Relaxed structures: CaO

Hydrostatic pressure was applied to CaO. The atoms and the lattice relaxed at each pressure.

CaO (Fm-3m), at 4 GPa, relaxed in r2SCAN (VASP):
{"group": "Fm-3m", "cell": {"a": 4.758}, "sites": [["Ca", "4a", 0, 0, 0], ["O", "4b", 0, 0, 0.5]]}

CaO (Fm-3m), at 4 GPa, relaxed in PW91 (GPAW):
{"group": "Fm-3m", "cell": {"a": 4.775}, "sites": [["Ca", "4a", 0, 0, 0], ["O", "4b", 0, 0, 0.5]]}

CaO (Fm-3m), at 8 GPa, relaxed in r2SCAN (VASP):
{"group": "Fm-3m", "cell": {"a": 4.714}, "sites": [["Ca", "4a", 0, 0, 0], ["O", "4b", 0, 0, 0.5]]}

CaO (Fm-3m), at 8 GPa, relaxed in PW91 (GPAW):
{"group": "Fm-3m", "cell": {"a": 4.727}, "sites": [["Ca", "4a", 0, 0, 0], ["O", "4b", 0, 0, 0.5]]}

CaO (Fm-3m), at 12 GPa, relaxed in r2SCAN (VASP):
{"group": "Fm-3m", "cell": {"a": 4.675}, "sites": [["Ca", "4a", 0, 0, 0], ["O", "4b", 0, 0, 0.5]]}

CaO (Fm-3m), at 12 GPa, relaxed in PW91 (GPAW):
{"group": "Fm-3m", "cell": {"a": 4.685}, "sites": [["Ca", "4a", 0, 0, 0], ["O", "4b", 0, 0, 0.5]]}
